Relaxed structures from a DFT study of In2O3 (Ia-3) with Nb on 3.12% of the In sites (9.5×10²⁰ cm⁻³); periodic array of neutral dopants, site beside 6 O, at the undoped r2SCAN lattice

They can include metastable forms, forms that only their symmetry keeps from distorting, and reference structures, such as a clean host or a free molecule. Many lattices were held, and may come from another functional.

A doped cell (31 In, 1 Nb and 48 O atoms, net moment 0.6 μB), relaxed in r2SCAN on the undoped crystal's lattice:
80
Lattice="10.1568 0 0 0 10.1568 0 0 0 10.1568" pbc="T T T"
Nb 0 0 0
In 5.078 0 0
In 7.601 2.208 0.005
In 2.543 2.883 0.017
In 0 5.078 0
In 5.078 5.078 0
O 8.795 8.885 0.865
O 3.67 1.344 0.962
O 6.509 3.749 0.976
O 1.418 6.457 0.974
O 9.291 1.362 1.271
O 0.962 3.67 1.344
O 6.047 6.524 1.332
O 4.069 8.742 1.346
O 6.457 0.974 1.418
O 3.735 4.113 1.428
O 8.811 6.088 1.414
O 1.271 9.291 1.362
In 5.082 2.551 2.204
In 0.005 7.601 2.208
In 2.883 0.017 2.543
In 7.275 5.095 2.542
In 2.204 5.082 2.551
In 7.949 10.151 2.556
In 0.017 2.543 2.883
In 5.062 7.615 2.882
O 8.825 4.11 3.633
O 6.408 9.181 3.648
O 1.344 0.962 3.67
O 4.113 1.428 3.735
O 6.052 3.659 3.737
O 3.737 6.052 3.659
O 0.976 6.509 3.749
O 9.183 8.739 3.7
O 8.742 1.346 4.069
O 1.428 3.735 4.113
O 6.498 6.42 4.105
O 3.633 8.825 4.11
In 0 0 5.078
In 5.078 0 5.078
In 2.551 2.204 5.082
In 7.615 2.882 5.062
In 0 5.078 5.078
In 5.078 5.078 5.078
In 2.542 7.275 5.095
In 7.605 7.953 5.075
O 6.524 1.332 6.047
O 8.729 6.421 6.044
O 3.659 3.737 6.052
O 1.414 8.811 6.088
O 9.181 3.648 6.408
O 4.105 6.498 6.42
O 6.044 8.729 6.421
O 3.749 0.976 6.509
O 0.974 1.418 6.457
O 6.42 4.105 6.498
O 1.332 6.047 6.524
O 8.812 9.195 6.486
In 5.095 2.542 7.275
In 10.14 7.614 7.274
In 2.208 0.005 7.601
In 2.882 5.062 7.615
In 7.953 5.075 7.605
In 7.274 10.14 7.614
In 10.151 2.556 7.949
In 5.075 7.605 7.953
O 1.346 4.069 8.742
O 6.421 6.044 8.729
O 3.7 9.183 8.739
O 8.885 0.865 8.795
O 6.088 1.414 8.811
O 4.11 3.633 8.825
O 9.195 6.486 8.812
O 0.865 8.795 8.885
O 8.739 3.7 9.183
O 3.648 6.408 9.181
O 6.486 8.812 9.195
O 1.362 1.271 9.291
In 7.614 7.274 10.14
In 2.556 7.949 10.151

A doped cell (31 In, 1 Nb and 48 O atoms), relaxed in r2SCAN on the undoped crystal's lattice:
80
Lattice="10.1568 0 0 0 10.1568 0 0 0 10.1568" pbc="T T T"
In 0.01 0.024 0.015
In 2.534 2.867 0.012
In 0.024 5.104 0.005
In 5.059 5.064 0.024
In 7.628 7.304 0.036
In 2.552 7.962 0.008
In 5.073 10.144 0.009
O 3.653 1.334 0.972
O 6.519 3.74 0.972
O 1.439 6.423 0.966
O 8.742 8.837 0.975
O 9.17 1.459 1.32
O 0.954 3.661 1.326
O 6.061 6.494 1.306
O 4.113 8.724 1.336
O 6.411 0.965 1.424
O 3.738 4.095 1.438
O 8.83 6.048 1.401
O 1.34 9.19 1.429
In 5.08 2.532 2.208
In 0.014 7.63 2.206
In 2.882 0 2.539
In 7.951 0.001 2.539
In 2.201 5.079 2.539
In 7.295 5.078 2.539
In 0.015 2.527 2.873
In 5.08 7.624 2.869
O 1.34 0.967 3.649
O 3.738 6.062 3.64
O 4.113 1.432 3.742
O 8.831 4.109 3.677
O 6.412 9.192 3.654
O 6.061 3.662 3.772
O 0.954 6.496 3.752
O 9.17 8.699 3.759
O 8.742 1.32 4.104
O 1.439 3.734 4.113
O 6.519 6.417 4.106
O 3.653 8.823 4.106
In 7.628 2.853 5.042
In 5.073 0.013 5.069
In 2.552 2.194 5.071
In 0.025 5.053 5.074
In 5.059 5.093 5.054
In 2.534 7.29 5.066
In 7.59 7.966 5.079
In 0.01 10.133 5.064
O 6.495 1.398 6.071
O 3.703 3.737 6.057
O 1.424 8.813 6.063
O 8.573 6.279 6.212
O 0.959 1.428 6.391
O 4.096 6.499 6.411
O 6.043 8.758 6.414
O 3.729 0.966 6.502
O 9.119 3.695 6.468
O 1.293 6.051 6.511
O 8.814 9.122 6.512
O 6.493 4.217 6.607
In 5.044 2.508 7.304
In 0.024 7.635 7.311
In 2.196 0 7.618
In 7.284 0 7.617
In 2.873 5.079 7.617
Nb 7.918 5.078 7.618
In 0.024 2.522 7.925
In 5.044 7.649 7.931
O 6.493 5.941 8.627
O 8.814 1.034 8.722
O 1.293 4.107 8.724
O 3.729 9.191 8.733
O 6.043 1.398 8.82
O 4.096 3.658 8.823
O 9.118 6.461 8.766
O 0.959 8.73 8.844
O 8.575 3.876 9.025
O 1.423 1.344 9.173
O 3.702 6.42 9.177
O 6.495 8.759 9.164
In 7.589 2.191 10.155
